ScPb2TaO6 (C2/m)

This crystal was derived from LaPb2TaO6 (C2/m; itself made from Ba2LaNbO6 by substitution) by replacing La by Sc.

How was it computed?
r2SCAN: meta-GGA DFT (VASP), gave the structure
mBJ: DFT with a model potential (VASP), at the r2SCAN geometry
PBEsol: plane-wave DFT (VASP), relaxed for itself

Computing times, on virtual CPUs of a shared server
Method | k-points | One run
r2SCAN (VASP) | 6×6×5 | not given
r2SCAN (GPAW) | 6×6×5 | 11 min on 8 CPUs
PBEsol (VASP) | 6×6×5 | not given
mBJ (VASP) | 6×6×5 | not given
One run is the wall time to compute the 10-atom cell from scratch, at fixed geometry with those k-points, plus any analysis of its bands, orbitals and charges, which differs between methods.

Spin-orbit coupling is left out of the properties listed below, though the crystal holds Pb.

Where are the atoms?
Monoclinic, C2/m (No. 12), with a = 9.911 Å, b = 5.746 Å, c = 5.787 Å, β = 125.5°
O 4i (0.258, 0, 0.696), 8j (0.464, 0.244, 0.206)
Sc 2c (0, 0, 1/2)
Ta 2b (0, 1/2, 0)
Pb 4i (0.249, 0, 0.237)

What does the calculation predict?
Property | Method and value
Band gap (eV) | r2SCAN gives 2.80, mBJ gives 3.43, PBEsol gives 2.25
Formation energy (eV/atom) | r2SCAN gives −2.629, PBEsol gives −2.459
Volume per atom (Å³) | r2SCAN gives 13.42, PBEsol gives 13.23
Harmonic-mean electron mass (m_e) | r2SCAN gives 0.322, mBJ gives 0.376, PBEsol gives 0.302
Harmonic-mean hole mass (m_e) | r2SCAN gives 0.74, mBJ gives 0.82, PBEsol gives 0.70

In r2SCAN the gap is indirect; the valence edge is mainly O p and Pb s; the conduction edge is mainly Pb p.

What has been measured?
A sample of this composition has been made, with a cell that fits Fm-3m (Caranoni et al., 1993).

What is known of its stability?
At 0 K, the machine-learned potential PET-OMat-S finds it unstable, with imaginary vibration at the zone centre (down to 47i cm⁻¹).